Relaxed structures: RuCo5Al6

In RuCo5Al6, one Co atom in 10 (site 1 of 3) was replaced by Mn, Fe or Ir. All runs used one cell of 24 atoms, in which the atoms and the lattice relaxed.

Mn substituting for Co (site 1 of 3) in RuCo5Al6 (P4/mmm), 1 in 10, spin-polarized, relaxed in PBE (VASP):
{"group": "I4mm", "cell": {"a": 5.801, "c": 17.24}, "sites": [["Al", "8c", 0.2443, 0.2443, 0.5843], ["Al", "8c", 0.2462, 0.2462, 0.7506], ["Al", "8c", 0.2497, 0.2497, 0.9151], ["Co", "2a", 0, 0, 0.0037], ["Co", "2a", 0, 0, 0.3299], ["Co", "2a", 0, 0, 0.4984], ["Co", "2a", 0, 0, 0.6686], ["Co", "2a", 0, 0, 0.8328], ["Co", "4b", 0, 0.5, 0.1689], ["Co", "4b", 0, 0.5, 0.3316], ["Mn", "2a", 0, 0, 0.1667], ["Ru", "4b", 0, 0.5, 0.4996]]}

Fe substituting for Co (site 1 of 3) in RuCo5Al6 (P4/mmm), 1 in 10, relaxed in PBE (VASP):
{"group": "I4mm", "cell": {"a": 5.769, "c": 17.265}, "sites": [["Al", "8c", 0.2486, 0.2486, 0.2494], ["Al", "8c", 0.2488, 0.2488, 0.0856], ["Al", "8c", 0.2499, 0.2499, 0.915], ["Co", "2a", 0, 0, 0.3327], ["Co", "2a", 0, 0, 0.5005], ["Co", "2a", 0, 0, 0.6683], ["Co", "2a", 0, 0, 0.8311], ["Co", "2a", 0, 0, 0.9993], ["Co", "4b", 0, 0.5, 0.1688], ["Co", "4b", 0, 0.5, 0.3314], ["Fe", "2a", 0, 0, 0.1682], ["Ru", "4b", 0, 0.5, 0.4999]]}

Ir substituting for Co (site 1 of 3) in RuCo5Al6 (P4/mmm), 1 in 10, relaxed in PBE (VASP):
{"group": "I4mm", "cell": {"a": 5.799, "c": 17.359}, "sites": [["Al", "8c", 0.2455, 0.2455, 0.5832], ["Al", "8c", 0.2455, 0.2455, 0.7516], ["Al", "8c", 0.2499, 0.2499, 0.9152], ["Co", "2a", 0, 0, 0.3327], ["Co", "2a", 0, 0, 0.4985], ["Co", "2a", 0, 0, 0.6683], ["Co", "2a", 0, 0, 0.8332], ["Co", "2a", 0, 0, 0.9992], ["Co", "4b", 0, 0.5, 0.1688], ["Co", "4b", 0, 0.5, 0.332], ["Ir", "2a", 0, 0, 0.168], ["Ru", "4b", 0, 0.5, 0.4993]]}
